Crystal record: MgRh2B2 (I4/mmm)

MgRh2B2 was derived from MgCo2B2 (I4/mmm) by replacing Co by Rh.

Structure relaxed by r2SCAN in our DFT code. Relaxed separately: PBEsol (our DFT code).

Computing times, on virtual CPUs of a shared AMD EPYC server
Method | k-points | One run
r2SCAN (our DFT code) | 11×11×11 | 19 s on 1 CPU
PBEsol (our DFT code) | 11×11×11 | 23 s on 1 CPU
r2SCAN+rVV10 (our DFT code) | 11×11×11 | 15 s on 1 CPU
TM (VASP) | 11×11×11 | not given
HSE06 (our DFT code) | 9×9×9 | 31 s on 4 CPUs
HISS+SOC (our DFT code) | 9×9×9 | 2 min on 12 CPUs
PBEsol+DMFT (w2dynamics) | 16×16×16 | not given
One run is the wall time to compute the 5-atom cell from scratch, at fixed geometry with those k-points, plus any analysis of its bands, orbitals and charges, which differs between methods. DMFT's k-points and times are for primitive cells, which can have fewer atoms, and one run covers its bands and all the iterations of its loop.

The plasma energy is the unscreened one, from the bands' slopes on the Fermi surface, which was sampled on a fine grid of its own, and not on the k-mesh. It is not the plasmon's energy, which is shifted by transitions between bands. Among metals that have been measured, Drude fits to optical data mostly come within 10% of such values for simple and noble metals. They are up to about 40% lower for transition metals and their compounds, and lower still for strongly correlated ones. The mean over directions is a root mean square. The resistivity is only the part that phonons cause in a perfect, ordered crystal, by the Boltzmann equation with harmonic phonons and no thermal expansion. In tests, half of 74 compounds measured 1.1 to 2 times r2SCAN's value, or 1.2 to 2.1 times PBEsol's, in part from their defects. A quarter measured more, carbides often several times as much, and a few about a third less than was computed. The mean over directions is the inverse of the mean conductivity, and is near a polycrystal's value.

data_MgRh2B2
_symmetry_space_group_name_H-M 'I4/mmm'
_symmetry_Int_Tables_number 139
_cell_length_a 3.783
_cell_length_b 3.783
_cell_length_c 8.106
_cell_angle_alpha 90
_cell_angle_beta 90
_cell_angle_gamma 90
loop_
_atom_site_label
_atom_site_fract_x
_atom_site_fract_y
_atom_site_fract_z
B1 0 0 0.3853
Mg1 0 0 0
Rh1 0 0.5 0.25

Formation energy (eV/atom): r2SCAN gives −0.491, PBEsol gives −0.466
Volume per atom (Å³): r2SCAN gives 11.60, PBEsol gives 11.47
Resistivity from phonons at 300 K (mean over directions), in μΩ cm: r2SCAN gives 14.3, PBEsol gives 14.6
Drude plasma energy (mean over directions), in eV: r2SCAN gives 3.54, PBEsol gives 3.50

It has no band gap in r2SCAN. It has none in HSE06 or HISS+SOC either. Dynamical mean-field theory (PBEsol+DMFT in w2dynamics; U = 4.5 eV and J = 0.67 eV on Rh d) describes the paramagnet at 600 K. Such results depend on U and J. The paramagnet is a Fermi liquid. It has a mass enhancement of 1.0 and no large unscreened d moment.

At 0 K, r2SCAN finds no imaginary vibration in a supercell of 320 atoms.